Relaxed structures: Y2LuAlO6

One point defect at a time was put into Y2LuAlO6: O vacancy; Y vacancy; H interstitial. The perfect cell has 30 atoms. Its lattice was held, and the atoms relaxed.

Y2LuAlO6 (R-3), relaxed in r2SCAN+D3(BJ)-ATM:
{"group": "R-3", "cell": {"a": 5.594, "c": 13.289}, "sites": [["Al", "3a", 0, 0, 0], ["Lu", "3b", 0, 0, 0.5], ["O", "18f", 0.0371, 0.6247, 0.7513], ["Y", "6c", 0, 0, 0.2278]]}

A neutral O vacancy in Y2LuAlO6 (R-3), 30-atom cell, relaxed in r2SCAN:
29
Lattice="-5.6073 0 0 -2.8036 4.856 0 0 0 -13.3347" pbc="T T T"
O -4.999 1.424 -12.195
O -7.462 3.611 -12.203
O -4.338 4.652 -12.194
Y -2.796 1.61 -11.897
Lu -5.601 3.228 -11.115
Y -8.403 4.847 -10.31
O -3.39 0.168 -10.008
O -1.25 1.817 -10.001
O -3.748 2.844 -10.004
Al -2.8 1.608 -8.863
O -1.86 0.384 -7.736
O -4.333 1.384 -7.731
O -2.213 3.054 -7.733
Y -5.6 3.225 -7.512
Lu -2.817 4.855 -6.666
Y -2.808 1.642 -5.811
O -6.206 1.79 -5.562
O -4.112 3.448 -5.601
Al -5.619 3.229 -4.458
O -5.032 4.717 -3.377
O -4.65 2.035 -3.315
O -7.145 3.028 -3.317
Y -5.599 0.015 -3.083
Lu -2.803 1.627 -2.211
Y -5.61 3.241 -1.438
O -4.065 0.201 -1.144
O -0.945 1.246 -1.129
O -3.41 3.433 -1.143
Al -2.802 4.855 -0.014

A neutral O vacancy in Y2LuAlO6 (R-3), 30-atom cell, relaxed in PBEsol:
29
Lattice="-5.5889 0 0 -2.7944 4.8401 0 0 0 -13.3114" pbc="T T T"
O -4.974 1.417 -12.165
O -7.442 3.593 -12.177
O -4.325 4.643 -12.162
Y -2.785 1.604 -11.855
Lu -5.581 3.216 -11.097
Y -8.375 4.828 -10.31
O -3.385 0.165 -9.994
O -1.242 1.803 -9.988
O -3.733 2.837 -9.983
Al -2.783 1.594 -8.842
O -1.844 0.363 -7.716
O -4.306 1.372 -7.699
O -2.186 3.028 -7.703
Y -5.567 3.199 -7.487
Lu -2.799 4.827 -6.651
Y -2.785 1.633 -5.803
O -6.181 1.771 -5.556
O -4.088 3.425 -5.596
Al -5.614 3.236 -4.465
O -5.019 4.722 -3.382
O -4.649 2.037 -3.303
O -7.135 3.032 -3.309
Y -5.591 0.027 -3.069
Lu -2.805 1.633 -2.207
Y -5.603 3.238 -1.465
O -4.058 0.2 -1.155
O -3.417 3.436 -1.155
O -0.948 1.257 -1.131
Al -0.003 0.003 -0.017

A neutral O vacancy in Y2LuAlO6 (R-3), 30-atom cell, relaxed in r2SCAN+D3(BJ)-ATM:
29
Lattice="-5.5942 0 0 -2.7971 4.8447 0 0 0 -13.2885" pbc="T T T"
O -4.987 1.421 -12.153
O -7.441 3.602 -12.17
O -4.326 4.638 -12.151
Y -2.787 1.604 -11.864
Lu -5.586 3.219 -11.077
Y -8.383 4.833 -10.262
O -3.38 0.163 -9.972
O -1.246 1.813 -9.966
O -3.742 2.834 -9.959
Al -2.786 1.596 -8.829
O -1.835 0.368 -7.718
O -4.31 1.364 -7.7
O -2.196 3.032 -7.703
Y -5.573 3.202 -7.497
Lu -2.797 4.826 -6.638
Y -2.792 1.617 -5.772
O -4.092 3.429 -5.576
O -6.181 1.767 -5.531
Al -5.614 3.231 -4.451
O -5.035 4.736 -3.392
O -4.653 2.048 -3.295
O -7.138 3.035 -3.311
Y -5.6 0.03 -3.086
Lu -2.808 1.639 -2.204
Y -5.611 3.243 -1.426
O -4.063 0.214 -1.141
O -0.96 1.255 -1.116
O -3.413 3.442 -1.146
Al -0.003 0.004 -0.014

A neutral Y vacancy in Y2LuAlO6 (R-3), 30-atom cell, spin-polarized, relaxed in r2SCAN:
29
Lattice="-5.6073 0 0 -2.8036 4.856 0 0 0 -13.3347" pbc="T T T"
Al 0 0 -13.328
O -5.009 1.622 -12.452
O -7.306 3.527 -12.452
O -4.507 4.564 -12.452
Y -2.804 1.619 -11.919
Lu -5.607 3.237 -11.063
O -3.18 0.226 -10.007
O -1.409 1.989 -10.007
O -3.821 2.641 -10.007
Al -2.804 1.619 -8.762
O -1.909 0.391 -7.661
O -4.314 1.458 -7.661
O -2.187 3.007 -7.661
Y -5.607 3.237 -7.363
Lu 0 0 -6.763
Y -2.804 1.619 -5.681
O -6.166 1.77 -5.55
O -4.057 3.488 -5.55
O -6.599 4.455 -5.55
Al -5.607 3.237 -4.388
O -4.592 1.977 -3.404
O -7.206 2.988 -3.404
O -5.024 4.746 -3.404
Y 0 0 -3.08
Lu -2.804 1.619 -2.228
O -4.075 0.209 -1.196
O -0.947 1.222 -1.196
O -3.388 3.425 -1.196
Y -5.607 3.237 -0.977

A neutral Y vacancy in Y2LuAlO6 (R-3), 30-atom cell, spin-polarized, relaxed in PBEsol (doubtful):
29
Lattice="-5.5889 0 0 -2.7944 4.8401 0 0 0 -13.3114" pbc="T T T"
O -4.98 1.63 -12.451
O -7.276 3.498 -12.451
O -4.51 4.552 -12.451
Y -2.794 1.613 -11.847
Lu -5.589 3.227 -11.021
O -3.15 0.21 -9.994
O -1.402 2.007 -9.994
O -3.832 2.623 -9.994
Al -2.794 1.613 -8.764
O -1.908 0.391 -7.625
O -4.296 1.457 -7.625
O -2.179 2.992 -7.625
Y -5.589 3.227 -7.345
Lu 0 0 -6.748
Y -2.794 1.613 -5.696
O -6.148 1.764 -5.541
O -4.042 3.474 -5.541
O -6.576 4.443 -5.541
Al -5.589 3.227 -4.378
O -4.575 1.961 -3.403
O -7.192 2.981 -3.403
O -5 4.737 -3.403
Y 0 0 -3.068
Lu -2.794 1.613 -2.226
O -4.064 0.2 -1.209
O -0.936 1.221 -1.209
O -3.383 3.419 -1.209
Y -5.589 3.227 -0.943
Al 0 0 0

A neutral Y vacancy in Y2LuAlO6 (R-3), 30-atom cell, spin-polarized, relaxed in r2SCAN+D3(BJ)-ATM:
29
Lattice="-5.5942 0 0 -2.7971 4.8447 0 0 0 -13.2885" pbc="T T T"
Al 0 0 -13.281
O -4.999 1.618 -12.407
O -7.288 3.52 -12.407
O -4.496 4.551 -12.407
Y -2.797 1.615 -11.885
Lu -5.594 3.23 -11.023
O -3.185 0.226 -9.972
O -1.4 1.974 -9.972
O -3.807 2.645 -9.972
Al -2.797 1.615 -8.734
O -1.905 0.389 -7.636
O -4.304 1.455 -7.636
O -2.182 3 -7.636
Y -5.594 3.23 -7.344
Lu 0 0 -6.743
Y -2.797 1.615 -5.655
O -6.149 1.763 -5.527
O -4.046 3.483 -5.527
O -6.587 4.444 -5.527
Al -5.594 3.23 -4.373
O -4.581 1.976 -3.389
O -7.187 2.979 -3.389
O -5.015 4.735 -3.389
Y 0 0 -3.081
Lu -2.797 1.615 -2.217
O -4.066 0.211 -1.189
O -0.947 1.218 -1.189
O -3.378 3.416 -1.189
Y -5.594 3.23 -0.984

A neutral H interstitial in Y2LuAlO6 (R-3), 30-atom cell, spin-polarized, relaxed in r2SCAN:
31
Lattice="-5.6073 0 0 -2.8036 4.856 0 0 0 -13.3347" pbc="T T T"
Al -5.503 0.01 -13.311
O -4.289 4.771 -12.191
O -4.923 1.332 -12.092
O -7.61 3.632 -12.065
Y -2.792 1.617 -11.88
Lu -5.613 3.25 -11.403
Y -5.615 0.02 -10.283
O -3.364 0.123 -9.994
O -1.265 1.914 -9.955
O -3.896 2.869 -9.908
Al -2.872 1.608 -8.886
Y -5.681 3.216 -8.168
O -4.565 1.274 -7.814
O -2.035 0.403 -7.746
O -2.301 3.018 -7.717
Lu -3.029 4.75 -6.681
Y -3.207 1.553 -5.875
O -4.521 3.324 -5.934
O -6.531 1.617 -5.304
O -6.982 4.51 -5.257
H -1.27 1.054 -4.554
Al -5.606 3.314 -4.47
O -4.313 2.03 -3.571
O -4.736 4.8 -3.542
O -6.821 3.085 -3.115
Y -5.282 0.031 -3.016
Lu -2.568 1.645 -2.221
Y -5.386 3.265 -1.344
O -0.71 1.193 -1.193
O -3.84 0.286 -1.077
O -3.179 3.424 -1.139

A neutral H interstitial in Y2LuAlO6 (R-3), 30-atom cell, spin-polarized, relaxed in PBEsol:
31
Lattice="-5.5889 0 0 -2.7944 4.8401 0 0 0 -13.3114" pbc="T T T"
Al -5.478 0.016 -13.3
O -4.268 4.756 -12.163
O -4.9 1.334 -12.068
O -7.56 3.612 -12.061
Y -2.773 1.614 -11.833
Lu -5.579 3.241 -11.365
Y -5.587 0.023 -10.275
O -3.349 0.123 -9.984
O -1.246 1.906 -9.937
O -3.864 2.868 -9.9
Al -2.861 1.603 -8.863
Y -5.664 3.201 -8.155
O -4.555 1.27 -7.807
O -2.04 0.394 -7.719
O -2.282 3.001 -7.689
Lu -3.019 4.734 -6.667
Y -3.186 1.544 -5.878
O -4.505 3.298 -5.934
O -0.932 1.585 -5.274
O -6.957 4.504 -5.248
H -1.308 1.002 -4.513
Al -5.602 3.287 -4.475
O -4.32 2.036 -3.536
O -4.725 4.791 -3.526
O -6.814 3.085 -3.11
Y -5.269 0.042 -3.021
Lu -2.567 1.651 -2.211
Y -5.37 3.262 -1.385
O -6.289 1.218 -1.194
O -3.183 3.435 -1.161
O -3.823 0.273 -1.082

A neutral H interstitial in Y2LuAlO6 (R-3), 30-atom cell, spin-polarized, relaxed in r2SCAN+D3(BJ)-ATM:
31
Lattice="-5.5942 0 0 -2.7971 4.8447 0 0 0 -13.2885" pbc="T T T"
Al -5.492 0.008 -13.263
O -4.287 4.754 -12.162
O -4.919 1.337 -12.054
O -7.599 3.63 -12.014
Y -2.79 1.615 -11.857
Lu -5.607 3.246 -11.356
Y -5.606 0.023 -10.238
O -3.357 0.128 -9.963
O -1.266 1.913 -9.923
O -3.894 2.868 -9.87
Al -2.868 1.608 -8.858
Y -5.669 3.21 -8.133
O -4.556 1.266 -7.791
O -2.028 0.406 -7.72
O -2.298 3.013 -7.69
Lu -3.023 4.741 -6.656
O -4.517 3.314 -5.925
Y -3.198 1.55 -5.849
O -6.512 1.616 -5.281
O -6.969 4.492 -5.235
H -1.268 1.045 -4.535
Al -5.59 3.301 -4.455
O -4.289 2.023 -3.574
O -4.719 4.788 -3.54
O -6.794 3.078 -3.095
Y -5.264 0.029 -3.011
Lu -2.557 1.637 -2.217
Y -5.37 3.257 -1.319
O -0.704 1.183 -1.194
O -3.826 0.29 -1.063
O -3.164 3.406 -1.128
